Monoclinic BaSrAg2Se3 from first principles

This crystal was built from Ba2Ag2Se3 (C2/m) by replacing 50% of the Ba by Sr in an ordered pattern.

How was it computed?
We optimised the atoms and lattice with plane-wave HSE06 in our DFT code, keeping the symmetry. For comparison we relaxed it with r2SCAN (our DFT code).

Computing times, on virtual CPUs of a shared AMD EPYC server
Method | k-points | One run
HSE06 (our DFT code) | 6×6×6 | 2.5 min on 16 CPUs
r2SCAN (our DFT code) | 6×6×6 | 5.3 min on 2 CPUs
r2SCAN+D3(BJ)-ATM (our DFT code) | 6×6×6 | 2 min on 6 CPUs
HISS+SOC (our DFT code) | 3×3×3 | 4.7 min on 12 CPUs
One run is the wall time to compute the 14-atom cell from scratch, at fixed geometry with those k-points, plus any analysis of its bands, orbitals and charges, which differs between methods.

Where are the atoms?
data_BaSrAg2Se3
_symmetry_space_group_name_H-M 'Cm'
_symmetry_Int_Tables_number 8
_cell_length_a 16.134
_cell_length_b 4.355
_cell_length_c 12.827
_cell_angle_alpha 90
_cell_angle_beta 121.58
_cell_angle_gamma 90
loop_
_atom_site_label
_atom_site_fract_x
_atom_site_fract_y
_atom_site_fract_z
Se1 0.9058 0 0.8361
Se2 0.0872 0 0.1502
Se3 0.8377 0 0.1804
Se4 0.163 0 0.825
Se5 0.6204 0 0.4834
Se6 0.3832 0 0.5265
Ag1 0.9584 0 0.6698
Ag2 0.044 0 0.3293
Ag3 0.5877 0 0.6697
Ag4 0.4167 0 0.3369
Ba1 0.7363 0 0.3388
Sr1 0.2641 0 0.6618
Sr2 0.5967 0 0.9498
Ba2 0.3989 0 0.0421

What is known of its stability?
At 0 K, PBEsol in our DFT code finds no imaginary vibration at the zone centre. Its HSE06 energy of mixing from Ba2Ag2Se3 and Sr2Ag2Se3 in the C2/m structure is +8 meV/atom.

What does the calculation predict?
Property | Method and value
Band gap (eV) | HSE06 gives 1.85, r2SCAN gives 1.40
Formation energy (eV/atom) | HSE06 gives −1.349, r2SCAN gives −1.381
Volume per atom (Å³) | HSE06 gives 27.42, r2SCAN gives 27.32
Harmonic-mean electron mass (m_e) | r2SCAN gives 0.200

In HSE06 the gap is direct. LDA in the program VASP disagrees on the band gap, giving 0.74 eV. Local-orbital PBEsol in the program GPAW disagrees on the band gap, giving 0.80 eV.